Relaxed structures: BaCu2Al

In BaCu2Al, a fraction x of the Ba atoms was replaced by Eu. Every composition used one cell of 12 atoms with 3 of these sites, and the atoms and the lattice relaxed.

BaCu2Al (C2/m), relaxed in PBEsol:
{"group": "C2/m", "cell": {"a": 7.447, "b": 4.302, "c": 6.066, "beta": 114.14}, "sites": [["Al", "2d", 0, 0.5, 0.5], ["Ba", "2a", 0, 0, 0], ["Cu", "4i", 0.1843, 0, 0.5529]]}

BaCu2Al (C2/m), relaxed in HSE06:
{"group": "C2/m", "cell": {"a": 7.6, "b": 4.389, "c": 6.178, "beta": 114.26}, "sites": [["Al", "2d", 0, 0.5, 0.5], ["Ba", "2a", 0, 0, 0], ["Cu", "4i", 0.1839, 0, 0.5516]]}

BaCu2Al (C2/m), relaxed in HISS:
{"group": "C2/m", "cell": {"a": 7.599, "b": 4.388, "c": 6.177, "beta": 114.26}, "sites": [["Al", "2d", 0, 0.5, 0.5], ["Ba", "2a", 0, 0, 0], ["Cu", "4i", 0.1834, 0, 0.5501]]}

Ba2EuCu6Al3 (C2/m), spin-polarized, relaxed in r2SCAN:
{"group": "C2/m", "cell": {"a": 7.464, "b": 12.92, "c": 6.029, "beta": 114.55}, "sites": [["Al", "2d", 0, 0.5, 0.5], ["Al", "4h", 0, 0.1662, 0.5], ["Ba", "4g", 0, 0.3328, 0], ["Cu", "4i", 0.1804, 0, 0.5427], ["Cu", "8j", 0.1874, 0.3339, 0.5605], ["Eu", "2a", 0, 0, 0]]}

Ba2EuCu6Al3 (C2/m), spin-polarized, relaxed in HSE06:
{"group": "C2/m", "cell": {"a": 7.567, "b": 13.112, "c": 6.048, "beta": 114.52}, "sites": [["Al", "2d", 0, 0.5, 0.5], ["Al", "4h", 0, 0.166, 0.5], ["Ba", "4g", 0, 0.3329, 0], ["Cu", "4i", 0.1817, 0, 0.5463], ["Cu", "8j", 0.1866, 0.3337, 0.5588], ["Eu", "2a", 0, 0, 0]]}

Ba2EuCu6Al3 (C2/m), spin-polarized, relaxed in HISS:
{"group": "C2/m", "cell": {"a": 7.573, "b": 13.115, "c": 6.048, "beta": 114.65}, "sites": [["Al", "2d", 0, 0.5, 0.5], ["Al", "4h", 0, 0.1659, 0.5], ["Ba", "4g", 0, 0.333, 0], ["Cu", "4i", 0.181, 0, 0.5442], ["Cu", "8j", 0.1859, 0.3337, 0.5569], ["Eu", "2a", 0, 0, 0]]}

BaEu2Cu6Al3 (C2/m), spin-polarized, relaxed in r2SCAN:
{"group": "C2/m", "cell": {"a": 7.421, "b": 12.843, "c": 5.843, "beta": 115.12}, "sites": [["Al", "2c", 0, 0, 0.5], ["Al", "4h", 0, 0.3328, 0.5], ["Ba", "2b", 0, 0.5, 0], ["Cu", "4i", 0.1928, 0.5, 0.5735], ["Cu", "8j", 0.185, 0.1673, 0.5567], ["Eu", "4g", 0, 0.1662, 0]]}

BaEu2Cu6Al3 (C2/m), spin-polarized, relaxed in HSE06:
{"group": "C2/m", "cell": {"a": 7.534, "b": 13.051, "c": 5.911, "beta": 115.0}, "sites": [["Al", "2c", 0, 0, 0.5], ["Al", "4h", 0, 0.3326, 0.5], ["Ba", "2b", 0, 0.5, 0], ["Cu", "4i", 0.1901, 0.5, 0.5678], ["Cu", "8j", 0.1846, 0.1671, 0.5552], ["Eu", "4g", 0, 0.1664, 0]]}

BaEu2Cu6Al3 (C2/m), spin-polarized, relaxed in HISS:
{"group": "C2/m", "cell": {"a": 7.54, "b": 13.054, "c": 5.92, "beta": 115.18}, "sites": [["Al", "2c", 0, 0, 0.5], ["Al", "4h", 0, 0.3325, 0.5], ["Ba", "2b", 0, 0.5, 0], ["Cu", "4i", 0.1894, 0.5, 0.5655], ["Cu", "8j", 0.1839, 0.167, 0.5528], ["Eu", "4g", 0, 0.1665, 0]]}

EuCu2Al (C2/m), spin-polarized, relaxed in PBEsol:
{"group": "C2/m", "cell": {"a": 7.322, "b": 4.228, "c": 5.475, "beta": 116.46}, "sites": [["Al", "2d", 0, 0.5, 0.5], ["Cu", "4i", 0.195, 0, 0.5849], ["Eu", "2a", 0, 0, 0]]}

EuCu2Al (C2/m), spin-polarized, relaxed in r2SCAN:
{"group": "C2/m", "cell": {"a": 7.367, "b": 4.254, "c": 5.627, "beta": 115.78}, "sites": [["Al", "2d", 0, 0.5, 0.5], ["Cu", "4i", 0.1912, 0, 0.5737], ["Eu", "2a", 0, 0, 0]]}

EuCu2Al (C2/m), spin-polarized, relaxed in HSE06:
{"group": "C2/m", "cell": {"a": 7.498, "b": 4.329, "c": 5.76, "beta": 115.63}, "sites": [["Al", "2d", 0, 0.5, 0.5], ["Cu", "4i", 0.1887, 0, 0.5662], ["Eu", "2a", 0, 0, 0]]}
